Relaxed structures: HfMn3Fe3Ge6

A uniaxial stress strained HfMn3Fe3Ge6 along [100]. Positive strain is tensile. Indices refer to the conventional cell of the ordered crystal (P2). On the hexagonal axes of the simpler crystal in which Mn and Fe aren't told apart, [100] is of the type <11-20>. The atoms and the rest of the lattice relaxed, so that the only stress is the imposed one.

HfMn3Fe3Ge6 (P2), -2% uniaxial strain along [100], spin-polarized, relaxed in PBEsol:
{"group": "P2", "cell": {"a": 4.868, "b": 8.007, "c": 4.982, "beta": 118.91}, "sites": [["Fe", "1b", 0, 0.751, 0.5], ["Fe", "1d", 0.5, 0.2495, 0.5], ["Fe", "1d", 0.5, 0.7502, 0.5], ["Ge", "1a", 0, 0.3413, 0], ["Ge", "1a", 0, 0.6595, 0], ["Ge", "2e", 0.332, 0.9999, 0.6632], ["Ge", "2e", 0.3333, 0.4996, 0.669], ["Hf", "1a", 0, 0.0015, 0], ["Mn", "1b", 0, 0.2491, 0.5], ["Mn", "1c", 0.5, 0.2468, 0], ["Mn", "1c", 0.5, 0.7521, 0]]}

HfMn3Fe3Ge6 (P2), -1% uniaxial strain along [100], spin-polarized, relaxed in PBEsol:
{"group": "P2", "cell": {"a": 4.917, "b": 7.994, "c": 4.983, "beta": 119.22}, "sites": [["Fe", "1b", 0, 0.7511, 0.5], ["Fe", "1d", 0.5, 0.2493, 0.5], ["Fe", "1d", 0.5, 0.7503, 0.5], ["Ge", "1a", 0, 0.3412, 0], ["Ge", "1a", 0, 0.6595, 0], ["Ge", "2e", 0.3322, 0.9998, 0.6635], ["Ge", "2e", 0.3326, 0.4997, 0.6675], ["Hf", "1a", 0, 0.0014, 0], ["Mn", "1b", 0, 0.249, 0.5], ["Mn", "1c", 0.5, 0.2474, 0], ["Mn", "1c", 0.5, 0.7516, 0]]}

HfMn3Fe3Ge6 (P2), +1% uniaxial strain along [100], spin-polarized, relaxed in PBEsol:
{"group": "P2", "cell": {"a": 4.988, "b": 7.964, "c": 5.015, "beta": 119.8}, "sites": [["Fe", "1b", 0, 0.249, 0.5], ["Fe", "1b", 0, 0.7505, 0.5], ["Fe", "1c", 0.5, 0.7514, 0], ["Ge", "1a", 0, 0.341, 0], ["Ge", "1a", 0, 0.6597, 0], ["Ge", "2e", 0.3315, 0.9997, 0.6675], ["Ge", "2e", 0.3333, 0.5, 0.6689], ["Hf", "1a", 0, 0.0011, 0], ["Mn", "1c", 0.5, 0.2488, 0], ["Mn", "1d", 0.5, 0.2485, 0.5], ["Mn", "1d", 0.5, 0.7508, 0.5]]}

HfMn3Fe3Ge6 (P2), +2% uniaxial strain along [100], spin-polarized, relaxed in PBEsol:
{"group": "P2", "cell": {"a": 4.991, "b": 7.948, "c": 5.019, "beta": 119.19}, "sites": [["Fe", "1b", 0, 0.2489, 0.5], ["Fe", "1b", 0, 0.7505, 0.5], ["Fe", "1c", 0.5, 0.7516, 0], ["Ge", "1a", 0, 0.3409, 0], ["Ge", "1a", 0, 0.6597, 0], ["Ge", "2e", 0.3315, 0.9996, 0.6674], ["Ge", "2e", 0.3325, 0.5001, 0.6695], ["Hf", "1a", 0, 0.001, 0], ["Mn", "1c", 0.5, 0.2487, 0], ["Mn", "1d", 0.5, 0.2489, 0.5], ["Mn", "1d", 0.5, 0.7504, 0.5]]}

HfMn3Fe3Ge6 (P2), +2% uniaxial strain along [100], other dimensions held, spin-polarized, relaxed in PBEsol:
{"group": "P2", "cell": {"a": 5.01, "b": 7.979, "c": 5.037, "beta": 119.43}, "sites": [["Fe", "1b", 0, 0.249, 0.5], ["Fe", "1b", 0, 0.7505, 0.5], ["Fe", "1c", 0.5, 0.7515, 0], ["Ge", "1a", 0, 0.3406, 0], ["Ge", "1a", 0, 0.6599, 0], ["Ge", "2e", 0.3313, 0.9997, 0.6675], ["Ge", "2e", 0.3326, 0.5, 0.6694], ["Hf", "1a", 0, 0.001, 0], ["Mn", "1c", 0.5, 0.2488, 0], ["Mn", "1d", 0.5, 0.2488, 0.5], ["Mn", "1d", 0.5, 0.7504, 0.5]]}
